Hf4Zr (I4/m)

This crystal was modelled from Sc4Zr (I4/m) by replacing Sc by Hf.

Structure relaxed by r2SCAN in our DFT code. Relaxed separately: the hybrid HSE06 (our DFT code).

Computing times, on virtual CPUs of a shared AMD EPYC server
Method | k-points | One run
r2SCAN (our DFT code) | 9×9×9 | 75 s on 1 CPU
r2SCAN+D3(BJ)+SOC (our DFT code) | 9×9×9 | 85 s on 2 CPUs
HSE06 (our DFT code) | 7×7×7 | 44 s on 6 CPUs
HISS (our DFT code) | 7×7×7 | 44 s on 6 CPUs
One run is the wall time to compute the 5-atom cell from scratch, at fixed geometry with those k-points, plus any analysis of its bands, orbitals and charges, which differs between methods.

The plasma energy is the unscreened one, from the bands' slopes on the Fermi surface, which was sampled on a fine grid of its own, and not on the k-mesh. It is not the plasmon's energy, which is shifted by transitions between bands. Among metals that have been measured, Drude fits to optical data mostly come within 10% of such values for simple and noble metals. They are up to about 40% lower for transition metals and their compounds, and lower still for strongly correlated ones. The mean over directions is a root mean square. Spin-orbit coupling can matter with Hf: in tests on metals with 5d elements, it lowered the plasma energy by 5% typically and 17% at most. The resistivity is only the part that phonons cause in a perfect, ordered crystal, by the Boltzmann equation with harmonic phonons and no thermal expansion. In tests, half of 74 compounds measured 1.1 to 2 times r2SCAN's value, or 1.2 to 2.1 times PBEsol's, in part from their defects. A quarter measured more, carbides often several times as much, and a few about a third less than was computed. Spin-orbit coupling is left out, and can matter with Hf: in tests with Ta, W, Re, Ir and Pt, leaving it out put the resistivity 4 to 36% low. With a mean free path under about 3 nm a real metal's resistivity begins to saturate. That is left out, and may be why PBEsol puts titanium's and vanadium's about 25% high. Vanadium's is 60% high in r2SCAN, which makes its coupling too strong. The mean over directions is the inverse of the mean conductivity, and is near a polycrystal's value. HSE06 tends to make a metal's bands too wide and its moments too large, so a GGA is often nearer to measurement.

The crystal is tetragonal, I4/m (No. 87), with a = 7.106 Å, c = 4.481 Å. Its sites are Hf 8h (0.197, 0.401, 0); Zr 2a (0, 0, 0).

Method | Formation energy (eV/atom) | Volume per atom (Å³) | Resistivity from phonons at 300 K (mean over directions), in μΩ cm | Drude plasma energy (mean over directions), in eV
r2SCAN | 0.080 | 22.63 | 47.3 | 4.84
HSE06 | 0.111 | 23.05 | n/a | n/a

It has no band gap in r2SCAN. It has none in HSE06 or HISS either. Local-orbital LDA in the program SIESTA disagrees on the volume per atom, giving 20.88 Å³.

At 0 K, r2SCAN finds no imaginary vibration in a supercell of 135 atoms. In r2SCAN it is unstable against its elements.